Computed properties of Cu12InGaSn2 (P-6m2)

This crystal was derived from Ag6InSn (P-6m2) by replacing Ag by Cu, then replacing 50% of the In by Ga in an ordered pattern.

Structure relaxed by r2SCAN in the program VASP. Also run on that structure: the hybrid HSE06 (VASP). Relaxed separately: the machine-learned potential MACE-MPA-0.

Computing times, on virtual CPUs of a shared AMD EPYC server
Method | k-points | One run
r2SCAN (VASP) | 7×7×4 | not given
r2SCAN (GPAW) | 7×7×4 | 4.8 min on 8 CPUs
r2SCAN-L (VASP) | 7×7×4 | not given
r2SCAN+D3(BJ) (VASP) | 7×7×4 | not given
HSE06 (VASP) | 6×6×4 | not given
MACE-MPA-0 | n/a | under 1 s on 1 CPU
One run is the wall time to compute the 16-atom cell from scratch, at fixed geometry with those k-points, plus any analysis of its bands, orbitals and charges, which differs between methods. HSE06 (VASP) takes its exact exchange from every second k-point along each axis.

HSE06 tends to make a metal's bands too wide and its moments too large, so a GGA is often nearer to measurement. The density of states is a broadened average over interpolated bands, and can be 20% or more from the value at the Fermi level itself. The k-mesh alone can make changes of about 3% in the density of states, so its trend here is hardly resolved.

The crystal is hexagonal (P-6m2). Its primitive cell in fractional coordinates:
a, b, c = 5.39, 5.39, 8.612 Å; α, β, γ = 90°, 90°, 120°
Cu 0.5084 0.4916 0
Cu 0.5104 0.4896 0.5
Cu 0.9832 0.4916 0
Cu 0.9792 0.4896 0.5
Cu 0.5084 0.0168 0
Cu 0.5104 0.0208 0.5
Cu 0.8282 0.1718 0.2429
Cu 0.8282 0.1718 0.7571
Cu 0.3436 0.1718 0.2429
Cu 0.3436 0.1718 0.7571
Cu 0.8282 0.6564 0.2429
Cu 0.8282 0.6564 0.7571
Ga 0 0 0
In 0 0 0.5
Sn 0.3333 0.6667 0.2508
Sn 0.3333 0.6667 0.7492

Property | r2SCAN | HSE06 | MACE-MPA-0
Formation energy (eV/atom) | −0.007 | n/a | −0.013
Volume per atom (Å³) | 13.54 | n/a | 14.01
Bulk modulus (GPa) | n/a | n/a | 112
Density of states within 0.4 eV of E_F (states/eV per atom) | 0.28 | 0.21 | n/a

It has no band gap in r2SCAN. It has none in HSE06 either.

At 0 K, MACE-MPA-0 finds no imaginary vibration in a supercell of 64 atoms.